Relaxed structures: ZrTiO4

Films of ZrTiO4 with (100) faces were cut to different thicknesses. Each has the bulk's composition, and bare surfaces. Indices refer to the conventional cell of the ordered crystal (C2/m). The in-plane lattice was held at the bulk's, and all atoms relaxed.

ZrTiO4 (C2/m), relaxed in PBE (VASP):
{"group": "C2/m", "cell": {"a": 10.988, "b": 3.918, "c": 7.833, "beta": 111.02}, "sites": [["O", "4i", 0.0768, 0, 0.4085], ["O", "4i", 0.08, 0, 0.9204], ["O", "4i", 0.1528, 0.5, 0.2034], ["O", "4i", 0.1905, 0.5, 0.719], ["Ti", "4i", 0.1141, 0, 0.1844], ["Zr", "4i", 0.1351, 0, 0.6923]]}

The (100) surface of ZrTiO4 (C2/m), 5.1 Å film, relaxed in PBE (VASP):
12
Lattice="3.918 0 0 0 7.8326 0 0 0 16.9085" pbc="T T F"
O 0 0.99 6.459
O 0 4.862 6.912
Zr 1.959 0.985 7.097
Ti 1.959 4.854 7.367
O 1.959 6.808 7.647
O 1.959 2.956 7.71
O 1.959 0.934 9.199
O 1.959 4.915 9.262
Ti 1.959 6.869 9.542
Zr 1.959 2.905 9.811
O 0 6.861 9.997
O 0 2.901 10.45

The (100) surface of ZrTiO4 (C2/m), 10.3 Å film, relaxed in PBE (VASP):
24
Lattice="3.918 0 0 0 7.8326 0 0 0 22.0366" pbc="T T F"
O 0 0.98 6.465
O 0 4.877 6.929
Zr 1.959 0.982 7.095
Ti 1.959 4.868 7.365
O 1.959 2.964 7.681
O 1.959 6.809 7.653
O 1.959 0.934 9.215
O 1.959 4.923 9.283
Ti 1.959 6.876 9.607
Zr 1.959 2.914 9.84
O 0 6.868 10.024
O 0 2.897 10.415
O 1.959 6.855 11.621
O 1.959 2.884 12.013
Zr 0 6.838 12.197
Ti 0 2.876 12.429
O 0 0.985 12.822
O 0 4.829 12.754
O 0 2.943 14.383
O 0 6.788 14.355
Ti 0 4.884 14.672
Zr 0 0.938 14.942
O 1.959 4.875 15.107
O 1.959 0.939 15.572

The (100) surface of ZrTiO4 (C2/m), 15.4 Å film, relaxed in PBE (VASP):
36
Lattice="3.918 0 0 0 7.8326 0 0 0 27.1647" pbc="T T F"
O 0 0.981 6.462
O 0 4.878 6.926
Zr 1.959 0.982 7.092
Ti 1.959 4.87 7.361
O 1.959 2.965 7.679
O 1.959 6.81 7.651
O 1.959 0.935 9.212
O 1.959 4.924 9.278
Ti 1.959 6.877 9.607
Zr 1.959 2.915 9.835
O 0 6.87 10.02
O 0 2.9 10.409
O 1.959 6.844 11.62
O 1.959 2.9 12.012
Zr 0 6.834 12.192
Ti 0 2.894 12.414
O 0 0.994 12.795
O 0 4.829 12.76
O 0 2.952 14.405
O 0 6.787 14.37
Ti 0 4.887 14.751
Zr 0 0.947 14.973
O 1.959 4.881 15.153
O 1.959 0.937 15.544
O 0 4.881 16.756
O 0 0.911 17.144
Zr 1.959 4.865 17.33
Ti 1.959 0.904 17.558
O 1.959 2.857 17.887
O 1.959 6.845 17.952
O 1.959 0.971 19.514
O 1.959 4.816 19.486
Ti 1.959 2.911 19.804
Zr 1.959 6.799 20.072
O 0 2.903 20.239
O 0 6.799 20.703
